Relaxed structures from a DFT study of interstitial Ru in CdSe (P63mc)

They can include metastable forms and reference structures, such as a clean host or a free molecule. Learned potentials proposed many of the starting structures, and made any amorphous part.

A periodic cell (Cd24RuSe24, charge +2), relaxed in r2SCAN+rVV10:
49
Lattice="8.6326 0 -7.0431 -4.3163 7.476 -7.0431 4.3163 7.476 7.0431" pbc="T T T"
Ru 4.327 7.481 -13.218
Se 4.39 4.872 -7.823
Se 2.017 8.691 -7.831
Se 6.525 8.854 -7.818
Cd 2.274 6.206 -7.005
Cd 6.41 6.351 -7.012
Cd 4.229 9.852 -7.01
Cd 4.43 2.358 -6.919
Cd -0.159 9.939 -6.912
Cd 8.689 10.138 -6.917
Se 8.621 2.15 -4.554
Se -2.429 6.423 -4.56
Se 6.782 13.854 -4.579
Se 6.432 6.158 -4.39
Se 2.109 6.32 -4.384
Se 4.422 9.972 -4.388
Se 4.223 2.485 -4.295
Se 8.71 9.898 -4.293
Se 0.053 10.063 -4.289
Cd 8.607 4.863 -3.699
Cd -0.079 5.057 -3.69
Cd 4.426 12.499 -3.695
Cd 4.227 4.997 -3.493
Cd 6.536 8.647 -3.489
Cd 2.227 8.807 -3.474
Cd 2.05 1.269 -3.412
Cd 6.355 1.284 -3.394
Cd 10.846 8.605 -3.421
Cd -2.044 8.807 -3.381
Cd 8.66 12.342 -3.386
Cd 0.085 12.559 -3.427
Se 8.404 4.795 -1.039
Se -0.059 5.249 -1.03
Se 4.564 12.358 -1.037
Se 4.197 4.922 -0.852
Se 6.585 8.653 -0.848
Se 2.159 8.841 -0.837
Se 1.94 1.156 -0.717
Se 10.984 8.567 -0.723
Se 0.021 12.706 -0.73
Cd -0.045 2.888 -0.089
Cd 10.454 5.984 -0.11
Cd 2.521 13.547 -0.096
Cd 6.353 6.169 -0.008
Cd 2.155 6.347 -0.001
Cd 4.423 9.889 -0.003
Se 2.165 6.139 2.65
Se 6.55 6.285 2.646
Se 4.251 10.004 2.65

A periodic cell (Cd24RuSe24, charge +4, atomic moments summing to 1.8 μB), relaxed in r2SCAN+rVV10:
49
Lattice="8.6326 0 -7.0431 -4.3163 7.476 -7.0431 4.3163 7.476 7.0431" pbc="T T T"
Ru 4.375 7.44 -13.001
Se 4.426 4.911 -7.883
Se 2.014 8.696 -7.895
Se 6.537 8.887 -7.855
Cd 2.331 6.242 -7.064
Cd 6.417 6.397 -7.066
Cd 4.224 9.826 -7.075
Cd 4.399 2.407 -6.949
Cd -0.114 9.97 -6.922
Se 8.674 2.07 -4.583
Se -2.41 6.476 -4.587
Se 6.834 13.915 -4.631
Se 2.149 6.339 -4.45
Se 4.406 9.913 -4.457
Se 6.388 6.239 -4.45
Se 4.205 2.545 -4.33
Se 8.707 9.893 -4.309
Se 0.137 10.107 -4.311
Cd 0.291 4.851 -3.503
Cd 4.249 5.041 -3.487
Cd 8.585 5.289 -3.544
Cd 6.515 8.698 -3.47
Cd 2.24 8.769 -3.456
Cd 4.033 12.253 -3.507
Cd 2.108 1.265 -3.387
Cd 6.32 1.366 -3.437
Cd 10.841 8.65 -3.388
Cd -1.933 8.877 -3.391
Cd 8.677 12.311 -3.42
Cd 0.074 12.563 -3.371
Se 8.39 4.81 -0.991
Se -0.008 5.28 -0.95
Se 4.614 12.322 -0.978
Se 4.211 4.934 -0.864
Se 6.595 8.66 -0.85
Se 2.181 8.838 -0.837
Se 1.965 1.17 -0.681
Se 10.967 8.609 -0.697
Se 0.057 12.687 -0.663
Cd 10.465 5.997 -0.162
Cd -0.048 2.9 -0.091
Cd 2.575 13.548 -0.129
Cd 6.339 6.192 -0.005
Cd 2.221 6.369 0.034
Cd 4.434 9.854 0.027
Cd 0.082 10.09 0.121
Se 2.214 6.19 2.678
Se 6.501 6.31 2.653
Se 4.284 9.94 2.673

A periodic cell (Cd24RuSe24, atomic moments summing to 1.8 μB), relaxed in r2SCAN+rVV10:
49
Lattice="8.6326 0 -7.0431 -4.3163 7.476 -7.0431 4.3163 7.476 7.0431" pbc="T T T"
Ru 4.404 7.519 -11.666
Cd 4.368 5.074 -10.366
Cd 2.217 8.705 -10.383
Cd 6.466 8.717 -10.323
Se 4.29 4.956 -7.767
Se 2.128 8.725 -7.778
Se 6.513 8.721 -7.728
Cd 2.119 6.218 -6.952
Cd 4.311 9.947 -6.953
Cd -0.076 9.95 -6.985
Cd 8.676 10.028 -6.952
Cd 6.462 6.2 -6.947
Se 8.638 2.592 -4.505
Se -2.04 6.206 -4.547
Se 6.447 13.692 -4.519
Se 4.421 2.474 -4.354
Se -0.069 9.913 -4.353
Se 2.168 6.233 -4.316
Se 6.472 6.258 -4.313
Se 4.316 9.974 -4.318
Se 8.642 10.092 -4.326
Cd 0.037 4.943 -3.452
Cd 4.324 4.961 -3.483
Cd 8.649 5.047 -3.463
Cd 2.132 8.746 -3.489
Cd 6.522 8.766 -3.498
Cd 4.327 12.471 -3.488
Se 2.17 1.264 -1.008
Se 10.746 8.7 -0.985
Se -0.011 12.421 -0.994
Se 6.483 8.719 -0.851
Se 4.307 12.483 -0.869
Se -0.057 4.937 -0.839
Se 8.628 4.935 -0.848
Se 4.291 4.959 -0.839
Se 2.135 8.717 -0.844
Cd -0.022 2.376 -0.091
Cd 10.82 6.222 -0.11
Cd 2.083 13.743 -0.132
Cd 2.108 6.206 -0.031
Cd 6.466 6.213 -0.034
Cd 4.311 9.977 -0.046
Cd 8.659 9.907 0.06
Se 2.155 6.238 2.612
Se 6.503 6.218 2.608
Se 4.338 9.977 2.597
Cd 4.33 4.966 3.408
Cd 2.16 8.746 3.42
Cd 6.517 8.734 3.398

A periodic cell (Cd24RuSe24, charge -2), relaxed in r2SCAN+rVV10:
49
Lattice="8.6326 0 -7.0431 -4.3163 7.476 -7.0431 4.3163 7.476 7.0431" pbc="T T T"
Ru 4.872 7.791 -11.875
Cd 4.187 5.432 -10.669
Cd 2.425 8.321 -10.668
Se 4.217 4.987 -7.99
Se 2.173 8.659 -7.986
Se 6.479 8.725 -7.733
Cd 6.429 6.142 -7.138
Cd 2.021 6.167 -7.092
Cd 4.241 10.083 -7.149
Cd 8.667 2.15 -6.911
Cd -2.471 6.431 -6.92
Cd 8.653 10.001 -6.948
Cd 7.256 14.133 -6.505
Se 4.593 2.435 -4.483
Se 6.373 6.347 -4.464
Se 4.226 9.872 -4.452
Se 0.193 10.081 -4.503
Se 2.077 6.045 -4.414
Se 8.689 10.219 -4.335
Se 5.933 13.354 -4.326
Se 8.818 2.649 -4.195
Se -1.811 6.448 -4.226
Cd 4.32 4.905 -3.596
Cd 2.144 8.538 -3.58
Cd 6.526 8.88 -3.605
Cd -0.013 4.667 -3.438
Cd 8.439 5.177 -3.372
Cd -1.825 9.007 -3.266
Cd 3.81 12.237 -3.332
Se 2.24 1.298 -1.135
Se 10.716 8.687 -1.009
Se -0.075 12.373 -1.029
Se 4.322 4.981 -0.945
Se 2.074 8.637 -0.926
Se 6.438 8.719 -0.945
Se -0.074 4.736 -0.805
Se 8.848 5.109 -0.812
Se 4.035 12.482 -0.726
Cd 4.338 2.452 -0.105
Cd 2.068 6.111 -0.119
Cd 6.569 6.164 -0.133
Cd 4.243 9.931 -0.104
Cd 8.626 9.97 -0.071
Se 1.967 6.239 2.519
Se 6.31 6.24 2.51
Se 4.357 9.775 2.532
Cd 6.692 8.724 3.297
Cd 4.135 5.086 3.415
Cd 2.101 8.707 3.427

A periodic cell (Cd24RuSe24, charge -1, atomic moments summing to 1 μB), relaxed in r2SCAN+rVV10:
49
Lattice="8.6326 0 -7.0431 -4.3163 7.476 -7.0431 4.3163 7.476 7.0431" pbc="T T T"
Ru 4.428 7.528 -11.625
Cd 4.375 5.117 -10.361
Cd 2.264 8.691 -10.384
Cd 6.429 8.691 -10.266
Se 4.291 4.945 -7.752
Se 2.12 8.729 -7.767
Se 6.534 8.727 -7.669
Cd 8.595 2.35 -7.099
Cd 4.343 2.424 -6.966
Cd 2.117 6.215 -6.955
Cd -0.089 9.944 -6.971
Cd 4.311 9.95 -6.953
Cd 6.473 6.187 -6.948
Cd 8.695 10.044 -6.933
Se -2.046 6.225 -4.571
Se 6.474 13.704 -4.553
Se 8.664 2.591 -4.504
Se 4.44 2.46 -4.336
Se 2.161 6.23 -4.316
Se 6.451 6.276 -4.312
Se -0.103 9.891 -4.337
Se 4.303 9.991 -4.314
Se 8.644 10.115 -4.309
Cd 0 4.952 -3.484
Cd 4.317 4.954 -3.486
Cd 8.627 5.033 -3.495
Cd 2.122 8.749 -3.501
Cd 6.513 8.783 -3.504
Cd 4.382 12.5 -3.499
Se 2.161 1.266 -1.016
Se 10.735 8.702 -1.004
Se -0.016 12.41 -1.027
Se -0.057 4.916 -0.861
Se 8.634 4.936 -0.871
Se 6.482 8.716 -0.852
Se 4.298 12.491 -0.877
Se 4.291 4.957 -0.835
Se 2.137 8.713 -0.848
Cd 10.834 6.23 -0.119
Cd 2.055 13.745 -0.123
Cd 2.095 6.197 -0.035
Cd 6.478 6.206 -0.03
Cd 4.31 9.987 -0.05
Se 2.15 6.238 2.608
Se 6.517 6.207 2.609
Se 4.347 9.966 2.591
Cd 4.332 4.954 3.379
Cd 6.524 8.727 3.396
Cd 2.157 8.75 3.406

A periodic cell (Cd24RuSe24, charge +1, atomic moments summing to 0.9 μB), relaxed in r2SCAN+rVV10:
49
Lattice="8.6326 0 -7.0431 -4.3163 7.476 -7.0431 4.3163 7.476 7.0431" pbc="T T T"
Ru 4.318 7.518 -13.262
Cd 4.344 4.892 -10.428
Cd 6.532 8.814 -10.412
Se 4.35 4.857 -7.812
Se 2.083 8.702 -7.815
Se 6.478 8.756 -7.803
Cd 6.35 13.448 -7.138
Cd 2.229 6.204 -6.998
Cd 6.401 6.262 -6.962
Cd -0.147 9.893 -6.992
Cd 4.267 9.917 -6.973
Cd 4.445 2.34 -6.925
Cd 8.688 9.95 -6.942
Se -2.445 6.439 -4.553
Se 6.752 13.882 -4.5
Se 8.631 2.395 -4.424
Se 2.102 6.296 -4.371
Se 0.028 9.963 -4.368
Se 4.257 2.49 -4.298
Se 6.435 6.202 -4.335
Se 8.72 9.913 -4.299
Se 4.409 10.033 -4.348
Cd -0.161 5.117 -3.709
Cd 4.47 12.595 -3.686
Cd 8.616 4.912 -3.576
Cd 2.055 1.29 -3.469
Cd 4.234 5.004 -3.485
Cd 6.528 8.7 -3.484
Cd 2.229 8.798 -3.505
Cd 6.424 1.34 -3.379
Se -0.073 5.191 -1.024
Se 4.476 12.416 -1.007
Se 8.495 4.893 -0.915
Se 2.2 8.757 -0.865
Se 0.017 12.391 -0.912
Se 1.963 1.168 -0.793
Se 4.244 4.914 -0.842
Se 6.565 8.687 -0.839
Se 10.984 8.589 -0.744
Cd 2.312 13.514 -0.168
Cd -0.008 2.837 -0.024
Cd 6.383 6.207 0.015
Cd 2.149 6.271 -0.012
Cd 4.394 9.937 -0.021
Se 2.152 6.185 2.64
Se 4.257 10.053 2.629
Se 6.518 6.281 2.659
Cd 4.357 4.984 3.482
Cd 2.246 8.635 3.616

A periodic cell (Cd24RuSe24, charge +1, atomic moments summing to 2.8 μB), relaxed in r2SCAN+rVV10:
49
Lattice="8.6326 0 -7.0431 -4.3163 7.476 -7.0431 4.3163 7.476 7.0431" pbc="T T T"
Ru 4.315 7.494 -13.247
Cd 4.336 4.9 -10.443
Se 2.104 8.705 -7.879
Se 6.463 8.769 -7.869
Se 4.338 4.907 -7.831
Cd 6.314 13.531 -7.115
Cd 2.213 6.228 -7.002
Cd 6.408 6.288 -6.989
Cd -0.089 9.91 -7.009
Cd 4.266 9.925 -6.997
Cd 8.647 9.97 -6.984
Se 8.641 2.398 -4.471
Se 6.466 6.199 -4.362
Se -2.272 6.301 -4.427
Se 2.155 6.268 -4.374
Se 0.04 9.976 -4.375
Se 4.373 9.985 -4.37
Se 6.612 13.757 -4.43
Se 4.28 2.487 -4.33
Se 8.668 9.933 -4.345
Cd 8.638 4.928 -3.576
Cd -0.053 5.051 -3.623
Cd 4.396 12.505 -3.603
Cd 2.11 1.267 -3.456
Cd 6.433 1.283 -3.459
Cd 4.289 4.99 -3.488
Cd 6.503 8.692 -3.493
Cd 10.824 8.688 -3.464
Cd 2.21 8.755 -3.494
Cd -2.089 8.775 -3.447
Se -0.027 5.223 -0.964
Se 8.503 4.907 -0.925
Se 6.51 8.693 -0.853
Se 2.176 8.769 -0.855
Se 4.445 12.412 -0.942
Se 0.002 12.45 -0.888
Se 2.011 1.209 -0.791
Se 4.266 4.931 -0.847
Se 10.891 8.678 -0.795
Cd -0.032 2.835 -0.09
Cd 2.318 13.539 -0.068
Cd 6.396 6.217 0.021
Cd 2.194 6.292 0.024
Cd 4.362 9.938 0.022
Cd 8.677 9.872 0.077
Se 2.166 6.205 2.666
Se 6.518 6.267 2.663
Se 4.294 10.003 2.666
Cd 4.363 4.998 3.496

A periodic cell (Cd24RuSe24, charge +3, atomic moments summing to 1 μB), relaxed in r2SCAN+rVV10:
49
Lattice="8.6326 0 -7.0431 -4.3163 7.476 -7.0431 4.3163 7.476 7.0431" pbc="T T T"
Ru 4.364 7.521 -13.165
Cd 4.393 4.881 -10.425
Se 2.031 8.678 -7.882
Se 4.434 4.879 -7.832
Se 6.557 8.904 -7.817
Cd -1.756 6.039 -7.075
Cd 2.337 6.221 -7.027
Cd 6.425 6.399 -7.033
Cd 4.229 9.834 -7.044
Cd 4.442 2.376 -6.908
Cd -0.102 9.948 -6.904
Se 6.891 13.895 -4.653
Se 8.689 2.155 -4.586
Se -2.404 6.501 -4.536
Se 6.41 6.208 -4.415
Se 2.131 6.319 -4.414
Se 4.444 9.928 -4.42
Se 4.246 2.496 -4.291
Se 8.746 9.918 -4.278
Se 0.134 10.105 -4.29
Cd 0.002 5.033 -3.666
Cd 8.588 5.007 -3.671
Cd 4.243 5.008 -3.497
Cd 6.575 8.677 -3.466
Cd 2.259 8.773 -3.461
Cd 4.093 12.316 -3.541
Cd 2.085 1.302 -3.362
Cd 6.387 1.304 -3.438
Cd 10.868 8.618 -3.394
Cd -1.963 8.889 -3.368
Se 8.361 4.78 -1.048
Se -0.037 5.295 -1.03
Se 4.595 12.34 -0.979
Se 4.184 4.916 -0.861
Se 6.614 8.657 -0.835
Se 2.182 8.858 -0.831
Se 1.96 1.158 -0.662
Se 11.012 8.555 -0.684
Se 0.032 12.744 -0.702
Cd -0.057 2.935 -0.12
Cd 10.401 5.94 -0.096
Cd 6.324 6.175 -0.028
Cd 2.182 6.371 0.008
Cd 4.449 9.858 0.034
Cd 0.093 10.149 0.146
Se 6.51 6.341 2.636
Se 2.174 6.163 2.656
Se 4.276 9.996 2.683
Cd 4.39 5.112 3.634

A periodic cell (Cd24RuSe24, charge +3, atomic moments summing to 2.7 μB), relaxed in r2SCAN+rVV10:
49
Lattice="8.6326 0 -7.0431 -4.3163 7.476 -7.0431 4.3163 7.476 7.0431" pbc="T T T"
Ru 4.417 7.871 -12.857
Se 4.391 4.791 -7.862
Se 2.14 8.669 -7.94
Se 6.462 8.761 -7.896
Cd 6.413 13.407 -7.171
Cd 2.32 6.197 -7.101
Cd 4.269 9.939 -7.074
Cd 6.344 6.296 -7.003
Cd -0.016 9.869 -7.007
Se -2.415 6.461 -4.581
Se 6.988 13.982 -4.619
Se 8.679 2.599 -4.472
Se 2.186 6.295 -4.478
Se 6.39 6.255 -4.386
Se 0.117 9.967 -4.399
Se 4.417 9.957 -4.442
Se 4.213 2.491 -4.268
Se 8.726 9.873 -4.316
Cd 0.07 5.075 -3.654
Cd 6.419 1.396 -3.479
Cd 4.262 5.007 -3.467
Cd 8.591 5.204 -3.502
Cd 2.265 8.725 -3.495
Cd 6.529 8.721 -3.444
Cd -2.027 8.88 -3.439
Cd 3.944 12.254 -3.422
Cd 8.713 12.31 -3.415
Cd 2.045 1.298 -3.338
Cd 10.873 8.684 -3.334
Se -0.038 5.367 -1.031
Se 8.499 4.943 -0.894
Se 2.261 8.76 -0.87
Se 0.01 12.284 -0.932
Se 4.472 12.396 -0.893
Se 4.257 4.882 -0.837
Se 6.566 8.674 -0.82
Se 1.979 1.159 -0.622
Se 11.047 8.613 -0.612
Cd 0.018 2.989 -0.206
Cd 2.229 13.427 -0.172
Cd 6.362 6.203 0.025
Cd 2.235 6.307 0.028
Cd 0.067 9.828 0.087
Cd 4.427 9.905 0.066
Cd 8.725 9.796 0.161
Se 2.176 6.256 2.673
Se 6.452 6.338 2.681
Se 4.266 10.042 2.713
Cd 4.318 4.974 3.467

A periodic cell (Cd24RuSe24, charge +1, atomic moments summing to 2.6 μB), relaxed in r2SCAN+rVV10:
49
Lattice="8.6326 0 -7.0431 -4.3163 7.476 -7.0431 4.3163 7.476 7.0431" pbc="T T T"
Cd 2.161 8.649 -10.53
Se 4.287 4.944 -7.904
Se 2.113 8.667 -7.899
Se 6.395 8.685 -7.932
Cd 6.474 6.191 -7.097
Cd 8.521 9.955 -7.066
Cd 2.129 6.171 -7.033
Cd 4.256 9.932 -7.045
Cd 0.066 9.997 -6.956
Cd 8.447 2.554 -6.912
Se 6.477 6.135 -4.443
Se 2.145 6.196 -4.407
Se 4.316 9.933 -4.398
Se 8.701 9.952 -4.425
Se 6.517 13.674 -4.426
Se 4.273 2.386 -4.343
Se 8.611 2.462 -4.303
Se -2.12 6.162 -4.321
Se 0.025 10.006 -4.334
Cd 6.532 8.657 -3.744
Cd 0.042 4.839 -3.583
Cd 4.289 4.95 -3.565
Cd 4.358 12.438 -3.594
Cd 8.642 4.964 -3.495
Cd -2.126 8.691 -3.537
Cd 2.154 8.683 -3.536
Cd 8.643 12.424 -3.5
Cd 2.104 1.283 -2.924
Se 6.227 8.794 -1.056
Se 10.794 8.689 -0.987
Se -0.018 4.932 -0.936
Se 4.303 4.949 -0.914
Se 8.628 4.962 -0.858
Se 1.994 8.636 -0.903
Se -0.031 12.444 -0.89
Se 4.241 12.556 -0.947
Se 2.085 1.278 -0.431
Cd 8.633 9.905 -0.182
Cd 4.041 10.07 -0.216
Cd 6.459 6.206 -0.131
Cd 2.136 6.152 -0.019
Cd 10.78 6.234 -0.017
Cd 2.082 13.626 0.102
Ru 6.799 8.554 1.438
Se 4.494 9.849 2.462
Se 2.144 6.196 2.615
Se 6.515 6.318 2.688
Cd 2.273 8.708 3.388
Cd 4.317 5.036 3.517

A periodic cell (Cd24RuSe24, charge +1, atomic moments summing to 2.6 μB), relaxed in r2SCAN+rVV10:
49
Lattice="8.6326 0 -7.0431 -4.3163 7.476 -7.0431 4.3163 7.476 7.0431" pbc="T T T"
Se 2.064 8.646 -7.979
Se 6.513 8.694 -7.978
Se 4.32 4.966 -7.945
Cd 4.265 9.929 -7.425
Cd 8.595 2.486 -7.059
Cd 2.112 6.134 -7.148
Cd 6.445 6.234 -7.026
Cd 6.444 13.678 -7.017
Se 4.547 10.037 -4.725
Se 2.163 6.214 -4.487
Se 4.311 2.502 -4.442
Se 8.669 2.501 -4.406
Se -2.132 6.212 -4.425
Se 6.482 6.21 -4.39
Se 0.04 9.983 -4.4
Se 8.737 9.962 -4.438
Se 6.531 13.726 -4.382
Cd 2.238 8.724 -3.792
Cd 4.336 12.51 -3.664
Cd 6.486 1.284 -3.586
Cd 4.306 4.983 -3.554
Cd 8.681 5 -3.574
Cd -2.125 8.703 -3.581
Cd 6.603 8.699 -3.615
Cd 8.673 12.439 -3.537
Cd 0.038 12.47 -3.525
Cd 2.291 1.192 -3.42
Cd 0.022 5.136 -3.4
Cd 10.773 8.659 -3.402
Ru 4.164 9.887 -2.191
Se 4.288 4.948 -0.919
Se 8.601 5.02 -0.927
Se 6.275 8.77 -0.898
Se 4.253 12.279 -0.914
Se -0.04 12.463 -0.894
Se 2.143 1.198 -0.802
Se 0.01 5.022 -0.785
Se 10.709 8.71 -0.784
Se 2.254 8.783 -0.845
Cd 6.419 6.226 -0.071
Cd 4.289 2.486 0.007
Cd 2.203 6.258 -0.009
Cd 0.009 9.979 -0.049
Cd 8.512 9.961 -0.039
Cd 2.138 13.641 -0.018
Cd 4.238 9.963 0.599
Se 2.21 6.245 2.629
Se 6.481 6.252 2.587
Se 4.368 10.004 3.094

A periodic cell (Cd24RuSe24, atomic moments summing to 1.8 μB), relaxed in r2SCAN+rVV10:
49
Lattice="8.6326 0 -7.0431 -4.3163 7.476 -7.0431 4.3163 7.476 7.0431" pbc="T T T"
Cd 4.332 5.022 -10.588
Se 4.297 4.982 -7.955
Se 2.11 8.692 -7.932
Se 6.469 8.713 -7.92
Cd 2.138 6.195 -7.06
Cd 6.485 6.19 -7.132
Cd 4.275 9.946 -7.123
Cd 8.532 2.569 -6.93
Cd 0.062 9.982 -6.911
Se 6.457 6.196 -4.492
Se 8.775 10.026 -4.48
Se 4.28 10.061 -4.477
Se 4.172 2.459 -4.423
Se 2.185 6.268 -4.42
Se 6.499 13.739 -4.419
Se 8.572 2.506 -4.3
Se -2.09 6.229 -4.316
Se 0.042 10.05 -4.286
Cd 6.528 8.789 -4.023
Cd 4.307 4.957 -3.556
Cd 4.308 12.55 -3.57
Cd 6.352 1.273 -3.536
Cd 0.088 4.931 -3.548
Cd 8.613 5.028 -3.513
Cd 2.204 8.736 -3.512
Cd -2.148 8.761 -3.537
Cd 2.206 1.339 -3.014
Se 6.398 8.528 -1.362
Se 4.307 4.92 -0.896
Se 0.042 4.985 -0.898
Se 8.626 4.974 -0.876
Se 2.163 8.723 -0.879
Se 10.799 8.759 -0.914
Se -0.042 12.504 -0.876
Se 4.267 12.503 -0.918
Se 2.127 1.255 -0.478
Cd 8.544 9.923 -0.237
Cd 4.358 9.998 -0.173
Cd 0.007 9.994 -0.085
Cd 2.198 6.232 -0.01
Cd 6.449 6.178 -0.02
Cd 10.744 6.28 -0.012
Cd 2.116 13.623 0.1
Ru 6.46 8.782 1.057
Se 2.15 6.232 2.631
Se 6.49 6.433 2.701
Se 4.49 9.911 2.657
Cd 4.365 5.107 3.525
Cd 2.279 8.723 3.477

A periodic cell (Cd24RuSe24, atomic moments summing to 1.8 μB), relaxed in r2SCAN+rVV10:
49
Lattice="8.6326 0 -7.0431 -4.3163 7.476 -7.0431 4.3163 7.476 7.0431" pbc="T T T"
Cd 4.356 5.055 -10.587
Cd 2.258 8.678 -10.506
Cd 6.689 8.835 -10.203
Se 4.249 4.986 -7.945
Se 2.07 8.755 -7.876
Se 6.441 8.675 -7.659
Cd 2.117 6.265 -7.059
Cd 6.412 6.122 -6.987
Cd 4.226 9.967 -7.015
Cd 6.454 13.687 -7.027
Cd -0.167 9.893 -6.921
Ru -2.52 8.656 -6.034
Se 4.48 2.487 -4.512
Se 8.781 2.337 -4.365
Se 2.211 6.21 -4.413
Se 6.527 6.16 -4.352
Se -2.181 6.403 -4.381
Se 4.397 9.96 -4.371
Se 8.681 10.014 -4.357
Se 6.467 13.697 -4.396
Se 0.142 9.992 -4.26
Cd 8.709 4.859 -3.598
Cd -0.031 5.091 -3.607
Cd 4.335 4.919 -3.526
Cd 2.296 8.673 -3.481
Cd 6.56 8.676 -3.54
Cd 4.325 12.45 -3.504
Se 2.256 1.128 -1.353
Se -0.068 5.003 -0.954
Se 10.684 8.65 -0.975
Se 4.3 4.871 -0.895
Se 8.658 4.933 -0.939
Se 2.14 8.629 -0.85
Se 6.437 8.645 -0.887
Se -0.062 12.379 -0.866
Se 4.306 12.413 -0.869
Cd -0.099 2.474 -0.313
Cd 6.468 6.114 -0.098
Cd 4.283 9.916 -0.05
Cd 8.585 9.963 -0.101
Cd 2.11 13.624 -0.11
Cd 2.154 6.108 -0.046
Cd 0.034 9.914 0.057
Se 6.514 6.196 2.548
Se 2.191 6.187 2.595
Se 4.282 10.043 2.592
Cd 6.527 8.776 3.015
Cd 2.182 8.674 3.436
Cd 4.364 5.047 3.543

A periodic cell (Cd48RuSe48, charge +2), relaxed in r2SCAN+rVV10:
97
Lattice="0 0 14.0861 12.9489 7.476 0 0 14.9521 0" pbc="T T T"
Cd 4.202 2.45 0
Cd 8.736 9.918 0.002
Cd 12.947 17.595 0.001
Ru 12.943 7.494 0.835
Se 11.064 6.405 2.494
Se 12.939 9.666 2.5
Se 1.877 13.888 2.496
Se 4.348 2.535 2.626
Se 2.168 6.176 2.609
Se 6.528 6.301 2.611
Se 4.237 10.011 2.609
Se 8.588 10.009 2.627
Se 10.771 13.649 2.612
Se 6.414 13.776 2.611
Se 12.944 17.424 2.627
Se 8.701 17.482 2.612
Cd 8.721 5.052 3.404
Cd 12.946 12.368 3.404
Cd 4.219 12.533 3.402
Cd 4.386 5.022 3.518
Cd 2.127 8.67 3.52
Cd 6.415 8.799 3.521
Cd 8.553 12.495 3.525
Cd 10.814 16.14 3.521
Cd 6.52 16.275 3.521
Cd 2.264 1.333 3.635
Cd 10.668 8.798 3.636
Cd 0 12.353 3.64
Se 8.679 5.033 6.057
Se 12.94 12.421 6.057
Se 4.256 12.514 6.055
Se 2.15 1.274 6.236
Se 4.324 4.993 6.153
Se 2.127 8.741 6.155
Se 10.783 8.741 6.238
Se 6.476 8.769 6.155
Se 0 12.487 6.239
Se 8.614 12.465 6.159
Se 6.454 16.242 6.156
Se 10.811 16.222 6.156
Cd 2.137 6.229 6.968
Cd 6.495 6.256 6.967
Cd 4.293 10.012 6.967
Cd 6.442 13.73 6.971
Cd 10.797 13.711 6.973
Cd 8.638 17.483 6.972
Cd 4.313 2.524 7.1
Cd 10.78 6.245 7.093
Cd 8.621 9.994 7.1
Cd 12.938 9.996 7.093
Cd 2.162 13.734 7.095
Cd 12.945 17.464 7.1
Se 6.451 6.248 9.617
Se 2.16 6.271 9.619
Se 4.326 9.972 9.617
Se 6.492 13.722 9.621
Se 10.782 13.749 9.623
Se 8.617 17.445 9.622
Se 10.773 6.239 9.739
Se 12.941 10.001 9.738
Se 2.171 13.724 9.739
Se 4.266 2.488 9.752
Se 8.679 9.962 9.752
Se 12.946 17.526 9.751
Cd 4.3 5.013 10.513
Cd 8.579 4.973 10.463
Cd 6.474 8.731 10.511
Cd 2.164 8.752 10.51
Cd 4.361 12.451 10.463
Cd 8.643 12.486 10.516
Cd 12.946 12.534 10.461
Cd 6.469 16.206 10.519
Cd 10.782 16.229 10.52
Cd 2.109 1.247 10.63
Cd 10.829 8.71 10.631
Cd 0 12.539 10.628
Se 8.407 4.873 13.113
Se 4.528 12.35 13.113
Se 12.944 12.724 13.113
Se 4.22 4.942 13.167
Se 6.568 8.692 13.165
Se 2.142 8.851 13.165
Se 8.723 12.413 13.17
Se 6.369 16.163 13.172
Se 10.796 16.328 13.172
Se 1.944 1.15 13.34
Se 10.99 8.61 13.341
Se 0.001 12.725 13.34
Cd 10.462 6.044 13.997
Cd 12.93 10.36 14.003
Cd 2.489 13.55 13.999
Cd 6.336 6.227 14.065
Cd 2.198 6.375 14.062
Cd 4.395 9.878 14.062
Cd 6.605 13.695 14.065
Cd 10.742 13.851 14.066
Cd 8.54 17.355 14.066
